Computed properties of KYHf2O6 (I-42m)

This crystal was derived from CsLaSn2O6 (I-42m; itself made from BaPbO3 by substitution) by replacing La by Y, then replacing Cs by K, then replacing Sn by Hf.

Structure relaxed by PBEsol in the program GPAW. Also run on that structure: the hybrid HSE06@PBE (GPAW). Relaxed separately: the machine-learned potential MACE-MPA-0+D3(BJ).

Computing times, on virtual CPUs of a shared server
Method | k-points | One run
PBEsol (GPAW) | 7×7×7 | 6.6 min on 2 CPUs
HSE06@PBE (GPAW) | 4×4×4 | 8.9 min on 4 CPUs
MACE-MPA-0+D3(BJ) | n/a | under 1 s on 1 CPU
One run is the wall time to compute the 10-atom cell from scratch, at fixed geometry with those k-points, plus any analysis of its bands, orbitals and charges, which differs between methods.

A machine-learned potential finds that this structure, once disturbed, distorts and gains at least 28 meV per atom. The HSE06@PBE k-mesh misses a band edge, which was reached by a step of 0.14 eV along the PBEsol bands.

data_KYHf2O6
_symmetry_space_group_name_H-M 'I-42m'
_symmetry_Int_Tables_number 121
_cell_length_a 5.592
_cell_length_b 5.592
_cell_length_c 8.316
_cell_angle_alpha 90
_cell_angle_beta 90
_cell_angle_gamma 90
loop_
_atom_site_label
_atom_site_fract_x
_atom_site_fract_y
_atom_site_fract_z
O1 0.178 0.178 0.2852
O2 0 0.5 0
Hf1 0 0.5 0.25
K1 0 0 0
Y1 0 0 0.5

Y has 8 O at 2.27 to 2.80 Å.

At 0 K, MACE-MPA-0+D3(BJ) finds it unstable, with imaginary vibration at the zone centre (down to 163i cm⁻¹).

Method | Band gap (eV) | Formation energy (eV/atom) | Volume per atom (Å³)
PBEsol | 4.07 | −3.255 | 13.00
HSE06@PBE | 5.99 | n/a | n/a
MACE-MPA-0+D3(BJ) | n/a | −3.469 | 13.17

In PBEsol the gap is indirect; the valence edge is mainly O p; the conduction edge is mainly Hf d and Y d.